Relaxed structures: Pb2Cd2SeTe3

In Pb2Cd2SeTe3, every Cd atom was replaced by Zn or Hg. Each began in the structure of Pb2Cd2SeTe3, and the atoms and the lattice relaxed within its symmetry.

Pb2Cd2SeTe3 (Pmm2), unstable to distortion according to a learned potential, relaxed in PBEsol (VASP):
{"group": "Pmm2", "cell": {"a": 4.337, "b": 6.183, "c": 8.634}, "sites": [["Cd", "1b", 0, 0.5, 0.9903], ["Cd", "1c", 0.5, 0, 0.2452], ["Pb", "1b", 0, 0.5, 0.5119], ["Pb", "1c", 0.5, 0, 0.7514], ["Se", "1d", 0.5, 0.5, 0.7718], ["Te", "1a", 0, 0, 0.0131], ["Te", "1a", 0, 0, 0.4802], ["Te", "1d", 0.5, 0.5, 0.2362]]}

Pb2Zn2SeTe3 (Pmm2), unstable to distortion according to a learned potential, relaxed in PBEsol (VASP):
{"group": "Pmm2", "cell": {"a": 4.128, "b": 6.09, "c": 8.469}, "sites": [["Pb", "1b", 0, 0.5, 0.5158], ["Pb", "1c", 0.5, 0, 0.747], ["Se", "1d", 0.5, 0.5, 0.7984], ["Te", "1a", 0, 0, 0.0186], ["Te", "1a", 0, 0, 0.4563], ["Te", "1d", 0.5, 0.5, 0.2314], ["Zn", "1b", 0, 0.5, 0.9964], ["Zn", "1c", 0.5, 0, 0.2362]]}

Pb2Hg2SeTe3 (Pmm2), unstable to distortion according to a learned potential, relaxed in PBEsol (VASP):
{"group": "Pmm2", "cell": {"a": 4.367, "b": 6.134, "c": 8.661}, "sites": [["Hg", "1b", 0, 0.5, 0.0008], ["Hg", "1c", 0.5, 0, 0.2411], ["Pb", "1b", 0, 0.5, 0.5205], ["Pb", "1c", 0.5, 0, 0.7465], ["Se", "1d", 0.5, 0.5, 0.7629], ["Te", "1a", 0, 0, 0.0047], ["Te", "1a", 0, 0, 0.4813], ["Te", "1d", 0.5, 0.5, 0.2421]]}

Pb2Zn2SeTe3 (Pmm2), held on the lattice of Pb2Cd2SeTe3, relaxed in r2SCAN (VASP):
{"group": "Pmm2", "cell": {"a": 4.384, "b": 6.284, "c": 8.76}, "sites": [["Pb", "1b", 0, 0.5, 0.4862], ["Pb", "1c", 0.5, 0, 0.7665], ["Se", "1d", 0.5, 0.5, 0.8066], ["Te", "1a", 0, 0, 0.0222], ["Te", "1a", 0, 0, 0.4617], ["Te", "1d", 0.5, 0.5, 0.2402], ["Zn", "1b", 0, 0.5, 0.9595], ["Zn", "1c", 0.5, 0, 0.2571]]}

Pb2Zn2SeTe3 (Pmm2), held on the lattice of Pb2Cd2SeTe3, relaxed in PBEsol (VASP):
{"group": "Pmm2", "cell": {"a": 4.344, "b": 6.185, "c": 8.626}, "sites": [["Pb", "1b", 0, 0.5, 0.4976], ["Pb", "1c", 0.5, 0, 0.7556], ["Se", "1d", 0.5, 0.5, 0.8059], ["Te", "1a", 0, 0, 0.023], ["Te", "1a", 0, 0, 0.4619], ["Te", "1d", 0.5, 0.5, 0.2389], ["Zn", "1b", 0, 0.5, 0.9741], ["Zn", "1c", 0.5, 0, 0.243]]}
